Relaxed structures: ZrTi2O6

In ZrTi2O6, every Ti atom was replaced by Si, Ge or Hf. Each began in the structure of ZrTi2O6, and the atoms and the lattice relaxed within its symmetry.

ZrTi2O6 (Cm), relaxed in OFR2 (VASP):
{"group": "Cm", "cell": {"a": 9.816, "b": 3.646, "c": 6.612, "beta": 119.15}, "sites": [["O", "2a", 0.1198, 0.5, 0.0515], ["O", "2a", 0.1797, 0.5, 0.5475], ["O", "2a", 0.2341, 0, 0.343], ["O", "2a", 0.3337, 0, 0.8724], ["O", "2a", 0.4444, 0.5, 0.2611], ["O", "2a", 0.4889, 0.5, 0.6704], ["Ti", "2a", 0.1524, 0, 0.5987], ["Ti", "2a", 0.2969, 0.5, 0.355], ["Zr", "2a", 0.4986, 0.5, 0.9988]]}

ZrSi2O6 (C2/m), unstable to distortion according to a learned potential, relaxed in PBEsol (our DFT code):
{"group": "C2/m", "cell": {"a": 8.96, "b": 3.461, "c": 6.437, "beta": 118.26}, "sites": [["O", "4i", 0.0209, 0.5, 0.1887], ["O", "4i", 0.1578, 0, 0.6245], ["O", "4i", 0.2051, 0, 0.0719], ["Si", "4i", 0.1717, 0.5, 0.0931], ["Zr", "2d", 0, 0.5, 0.5]]}

ZrSi2O6 (C2/m), unstable to distortion according to a learned potential, relaxed in OFR2 (VASP):
{"group": "C2/m", "cell": {"a": 8.964, "b": 3.458, "c": 6.442, "beta": 118.04}, "sites": [["O", "4i", 0.0205, 0.5, 0.1885], ["O", "4i", 0.1583, 0, 0.6241], ["O", "4i", 0.2046, 0, 0.0712], ["Si", "4i", 0.1716, 0.5, 0.0934], ["Zr", "2d", 0, 0.5, 0.5]]}

ZrGe2O6 (Cm), unstable to distortion according to a learned potential, relaxed in PBEsol (our DFT code):
{"group": "Cm", "cell": {"a": 9.603, "b": 3.611, "c": 6.593, "beta": 120.44}, "sites": [["Ge", "2a", 0.1455, 0, 0.5758], ["Ge", "2a", 0.2989, 0.5, 0.3654], ["O", "2a", 0.1208, 0.5, 0.0673], ["O", "2a", 0.1853, 0.5, 0.5495], ["O", "2a", 0.2451, 0, 0.3605], ["O", "2a", 0.3282, 0, 0.8616], ["O", "2a", 0.4502, 0.5, 0.2714], ["O", "2a", 0.4908, 0.5, 0.6643], ["Zr", "2a", 0.4837, 0.5, 0.9823]]}

ZrGe2O6 (Cm), unstable to distortion according to a learned potential, relaxed in OFR2 (VASP):
{"group": "Cm", "cell": {"a": 9.596, "b": 3.606, "c": 6.594, "beta": 120.19}, "sites": [["Ge", "2a", 0.1455, 0, 0.5772], ["Ge", "2a", 0.299, 0.5, 0.3652], ["O", "2a", 0.1218, 0.5, 0.0664], ["O", "2a", 0.1833, 0.5, 0.5471], ["O", "2a", 0.2455, 0, 0.3605], ["O", "2a", 0.3278, 0, 0.8619], ["O", "2a", 0.4506, 0.5, 0.272], ["O", "2a", 0.4898, 0.5, 0.664], ["Zr", "2a", 0.4851, 0.5, 0.9841]]}

ZrHf2O6 (Cm), unstable to distortion according to a learned potential, relaxed in PBEsol (our DFT code):
{"group": "Cm", "cell": {"a": 10.51, "b": 3.776, "c": 6.749, "beta": 119.72}, "sites": [["Hf", "2a", 0.1524, 0, 0.6061], ["Hf", "2a", 0.2939, 0.5, 0.3447], ["O", "2a", 0.1094, 0.5, 0.037], ["O", "2a", 0.1935, 0.5, 0.5586], ["O", "2a", 0.2211, 0, 0.3282], ["O", "2a", 0.3445, 0, 0.8892], ["O", "2a", 0.4523, 0.5, 0.2628], ["O", "2a", 0.4866, 0.5, 0.6757], ["Zr", "2a", 0.4948, 0.5, 0.9962]]}

ZrHf2O6 (Cm), unstable to distortion according to a learned potential, relaxed in OFR2 (VASP):
{"group": "Cm", "cell": {"a": 10.47, "b": 3.771, "c": 6.739, "beta": 119.64}, "sites": [["Hf", "2a", 0.1521, 0, 0.6048], ["Hf", "2a", 0.2939, 0.5, 0.3454], ["O", "2a", 0.1102, 0.5, 0.0372], ["O", "2a", 0.1929, 0.5, 0.5581], ["O", "2a", 0.2226, 0, 0.3306], ["O", "2a", 0.3437, 0, 0.8887], ["O", "2a", 0.4526, 0.5, 0.2637], ["O", "2a", 0.4861, 0.5, 0.6744], ["Zr", "2a", 0.4944, 0.5, 0.9954]]}

ZrSi2O6 (Cm), held on the lattice of ZrTi2O6, relaxed in r2SCAN (our DFT code):
{"group": "Cm", "cell": {"a": 9.82, "b": 3.653, "c": 6.625, "beta": 118.87}, "sites": [["O", "2a", 0.1256, 0.5, 0.1011], ["O", "2a", 0.1838, 0.5, 0.5397], ["O", "2a", 0.2603, 0, 0.3932], ["O", "2a", 0.3185, 0, 0.8318], ["O", "2a", 0.4466, 0.5, 0.2775], ["O", "2a", 0.4975, 0.5, 0.6554], ["Si", "2a", 0.1453, 0, 0.5598], ["Si", "2a", 0.2988, 0.5, 0.3732], ["Zr", "2a", 0.4721, 0.5, 0.9665]]}

ZrSi2O6 (Cm), held on the lattice of ZrTi2O6, relaxed in PBEsol (our DFT code):
{"group": "Cm", "cell": {"a": 9.808, "b": 3.643, "c": 6.603, "beta": 119.25}, "sites": [["O", "2a", 0.1243, 0.5, 0.0988], ["O", "2a", 0.1851, 0.5, 0.5421], ["O", "2a", 0.259, 0, 0.3907], ["O", "2a", 0.3198, 0, 0.8341], ["O", "2a", 0.4472, 0.5, 0.277], ["O", "2a", 0.4969, 0.5, 0.6559], ["Si", "2a", 0.1449, 0, 0.5596], ["Si", "2a", 0.2992, 0.5, 0.3735], ["Zr", "2a", 0.4722, 0.5, 0.9667]]}
